Computed properties of Zr3Co3Ge2Si (P-6)

Zr3Co3Ge2Si was modelled from Ti3Co3Ge2Si (P-6; itself made from TiCoGe by substitution) by replacing Ti by Zr.

Method
The geometry is from PBEsol (VASP, 500 eV cutoff) under symmetry constraints. Values from the machine-learned potential MACE-MPA-0 follow a separate relaxation.

Computing times, on virtual CPUs of a shared server
Method | k-points | One run
PBEsol (VASP) | 6×6×9 | 5.7 min on 4 CPUs
MACE-MPA-0 | n/a | under 1 s on 1 CPU
One run is the wall time to compute the 9-atom cell from scratch, at fixed geometry with those k-points, plus any analysis of its bands, orbitals and charges, which differs between methods.

The density of states is a broadened average over interpolated bands, and can be 20% or more from the value at the Fermi level itself. The spins were started parallel, and another order may lie lower.

Structure
The crystal is hexagonal (P-6). Its primitive cell in extended XYZ format, in Å:
9
Lattice="6.3154 0 0 -3.1577 5.4693 0 0 0 3.8564" pbc="T T T"
Si 0 0 0
Zr 0.455 1.801 1.928
Zr -1.826 4.175 1.928
Zr 1.37 4.963 1.928
Co 4.673 1.774 0
Co 2.358 0.535 0
Co 2.442 3.16 0
Ge 0 3.646 0
Ge 3.158 1.823 1.928

Stability
At 0 K, MACE-MPA-0 finds no imaginary vibration in a supercell of 72 atoms.

Properties
Formation energy (eV/atom): PBEsol gives −0.772, MACE-MPA-0 gives −0.700
Spin moment per atom (μB): PBEsol gives 0.05
Volume per atom (Å³): PBEsol gives 14.80, MACE-MPA-0 gives 15.43
Bulk modulus (GPa): MACE-MPA-0 gives 168
Density of states at E_F (states/eV per atom): PBEsol gives 0.75

It has no band gap in PBEsol, and the states at the Fermi level are mainly Co d and Zr d.